Mg2Hg4S2Te3Se (P1)

Mg2Hg4S2Te3Se was modelled from MgHg2STe2 (Cm; itself made from HgTe by substitution) by replacing 25% of the Te by Se in an ordered pattern.

Structure relaxed by HSE06 in our DFT code. Relaxed separately: r2SCAN (our DFT code).

Computing times, on virtual CPUs of a shared Intel Xeon server
Method | k-points | One run
HSE06 (our DFT code) | 2×2×2 | 4 min on 1 CPU
r2SCAN (our DFT code) | 4×4×4 | 5.3 min on 2 CPUs
One run is the wall time to compute the 12-atom cell from scratch, at fixed geometry with those k-points, plus any analysis of its bands, orbitals and charges, which differs between methods. Semilocal runs correct the energies, forces and stresses of HSE06 (our DFT code) for a coarse k-mesh, and a single run's time leaves them out.

Spin-orbit coupling is left out of the properties listed below, though the crystal holds Hg and Te. The formation energy's elemental references include the S8 molecule. The HSE06 k-mesh is coarse, which can put its gap about 0.05 eV off.

Property | Method and value
Band gap (eV) | HSE06 gives 0.86, r2SCAN gives 0.44
Formation energy (eV/atom) | HSE06 gives −0.581, r2SCAN gives −0.556
Volume per atom (Å³) | HSE06 gives 30.12, r2SCAN gives 30.18
Bulk modulus (GPa) | HSE06 gives 45, r2SCAN gives 45

In HSE06 the gap is direct in this ordered cell. PBEsol in our DFT code disagrees on the band gap, giving 0.05 eV. optPBE-vdW typically makes a semiconductor's gap 1.0 eV too narrow. OptPBE-vdW in the program VASP disagrees on the band gap, giving 0.07 eV.

At 0 K, PBEsol in our DFT code finds no imaginary vibration at the zone centre.

The crystal is triclinic, P1 (No. 1), with a = 7.596 Å, b = 7.597 Å, c = 7.605 Å, α = 60.4°, β = 81.1°, γ = 71.3°. Its sites are Mg (0.483, 0.864, 0.297), (0.015, 0.334, 0.300); S (0.376, 0.875, 0.005), (0.875, 0.367, 0.014); Se (0.373, 0.206, 0.330); Te (0.868, 0.701, 0.334), (0.378, 0.550, 0.663), (0.881, 0.049, 0.659); Hg (0.011, 0.006, 0.007), (0.509, 0.503, 0.014), (0.989, 0.643, 0.697), (0.492, 0.151, 0.681).